Crystal record: SrMgOsO4 (I4mm)

SrMgOsO4 was built from SrCaRuO4 (I4mm; itself made from Sr2RuO4 by substitution) by replacing Ca by Zn, then replacing Ru by Os, then replacing Zn by Mg.

How was it computed?
The geometry is from PBEsol (420 eV cutoff) under symmetry constraints. Values from the machine-learned potential MACE-MPA-0 follow a separate relaxation.

Computing times, on virtual CPUs of a shared Intel Xeon (Granite Rapids) server
Method | k-points | One run
PBEsol | 10×10×10 | 29 s on 1 CPU
r2SCAN | 10×10×10 | 2.5 min on 2 CPUs
HSE06 | 5×5×5 | 2.9 min on 1 CPU
MACE-MPA-0 | n/a | under 1 s on 1 CPU
One run is the wall time to compute the 7-atom cell from scratch, at fixed geometry with those k-points, plus any analysis of its bands, orbitals and charges, which differs between methods.

A machine-learned potential finds that this structure, once disturbed, distorts and gains at least 140 meV per atom. The density of states is a broadened average over interpolated bands, and can be 20% or more from the value at the Fermi level itself.

What does the calculation predict?
Property | PBEsol | MACE-MPA-0
Formation energy (eV/atom) | −1.782 | n/a
Volume per atom (Å³) | 12.55 | 12.93
Density of states at E_F (states/eV per atom) | 0.37 | n/a

It has no band gap in PBEsol, and the states at the Fermi level are mainly Os d and O p.

What is known of its stability?
At 0 K, MACE-MPA-0 finds it unstable, with imaginary vibration at the zone centre (down to 214i cm⁻¹).

Where are the atoms?
data_SrMgOsO4
_symmetry_space_group_name_H-M 'I4mm'
_symmetry_Int_Tables_number 107
_cell_length_a 3.815
_cell_length_b 3.815
_cell_length_c 12.074
_cell_angle_alpha 90
_cell_angle_beta 90
_cell_angle_gamma 90
loop_
_atom_site_label
_atom_site_fract_x
_atom_site_fract_y
_atom_site_fract_z
O1 0 0 0.1789
O2 0 0 0.8375
O3 0 0.5 0.4953
Mg1 0 0 0.3422
Sr1 0 0 0.6494
Os1 0 0 0.0015